Relaxed structures: SiO2

Biaxial strain was applied to SiO2 in the (0001) plane. Positive strain is tensile. The atoms and the rest of the lattice relaxed, so that the only stress is the imposed one.

SiO2 (P6422), unstable to distortion according to a learned potential, relaxed in r2SCAN (our DFT code):
{"group": "P6_422", "cell": {"a": 5.059, "c": 5.541}, "sites": [["O", "6j", 0.2083, 0.4165, 0.5], ["Si", "3c", 0, 0.5, "1/3"]]}

SiO2 (P6422), unstable to distortion according to a learned potential, relaxed in r2SCAN+rVV10 (VASP):
{"group": "P6_422", "cell": {"a": 5.052, "c": 5.539}, "sites": [["O", "6j", 0.2079, 0.4157, 0.5], ["Si", "3c", 0, 0.5, "1/3"]]}

SiO2 (P6422), -0.8% biaxial strain in the (0001) plane, relaxed in r2SCAN (our DFT code):
{"group": "P6_422", "cell": {"a": 5.019, "c": 5.593}, "sites": [["O", "6j", 0.2075, 0.415, 0.5], ["Si", "3c", 0, 0.5, "1/3"]]}

SiO2 (P6422), -0.8% biaxial strain in the (0001) plane, relaxed in r2SCAN+rVV10 (VASP):
{"group": "P6_422", "cell": {"a": 5.012, "c": 5.592}, "sites": [["O", "6j", 0.2071, 0.4142, 0.5], ["Si", "3c", 0, 0.5, "1/3"]]}

SiO2 (P6422), -1.6% biaxial strain in the (0001) plane, relaxed in r2SCAN (our DFT code):
{"group": "P6_422", "cell": {"a": 4.978, "c": 5.645}, "sites": [["O", "6j", 0.2067, 0.4133, 0.5], ["Si", "3c", 0, 0.5, "1/3"]]}

SiO2 (P6422), -1.6% biaxial strain in the (0001) plane, relaxed in r2SCAN+rVV10 (VASP):
{"group": "P6_422", "cell": {"a": 4.972, "c": 5.644}, "sites": [["O", "6j", 0.2063, 0.4125, 0.5], ["Si", "3c", 0, 0.5, "1/3"]]}

SiO2 (P6422), -2.4% biaxial strain in the (0001) plane, relaxed in r2SCAN (our DFT code):
{"group": "P6_422", "cell": {"a": 4.938, "c": 5.695}, "sites": [["O", "6j", 0.2058, 0.4115, 0.5], ["Si", "3c", 0, 0.5, "1/3"]]}

SiO2 (P6422), -2.4% biaxial strain in the (0001) plane, relaxed in PBEsol (Quantum ESPRESSO):
{"group": "P6_422", "cell": {"a": 4.95, "c": 5.707}, "sites": [["O", "6j", 0.2054, 0.4107, 0.5], ["Si", "3c", 0, 0.5, "1/3"]]}

SiO2 (P6422), -2.4% biaxial strain in the (0001) plane, relaxed in r2SCAN+rVV10 (VASP):
{"group": "P6_422", "cell": {"a": 4.931, "c": 5.695}, "sites": [["O", "6j", 0.2053, 0.4107, 0.5], ["Si", "3c", 0, 0.5, "1/3"]]}

SiO2 (P6422), -2.4% biaxial strain in the (0001) plane, other dimensions held, relaxed in r2SCAN (our DFT code):
{"group": "P6_422", "cell": {"a": 4.938, "c": 5.541}, "sites": [["O", "6j", 0.2038, 0.4075, 0.5], ["Si", "3c", 0, 0.5, "1/3"]]}

SiO2 (P6422), -2.4% biaxial strain in the (0001) plane, other dimensions held, relaxed in PBEsol (Quantum ESPRESSO):
{"group": "P6_422", "cell": {"a": 4.95, "c": 5.552}, "sites": [["O", "6j", 0.2033, 0.4066, 0.5], ["Si", "3c", 0, 0.5, "1/3"]]}

SiO2 (P6422), -2.4% biaxial strain in the (0001) plane, other dimensions held, relaxed in r2SCAN+rVV10 (VASP):
{"group": "P6_422", "cell": {"a": 4.931, "c": 5.539}, "sites": [["O", "6j", 0.2033, 0.4067, 0.5], ["Si", "3c", 0, 0.5, "1/3"]]}
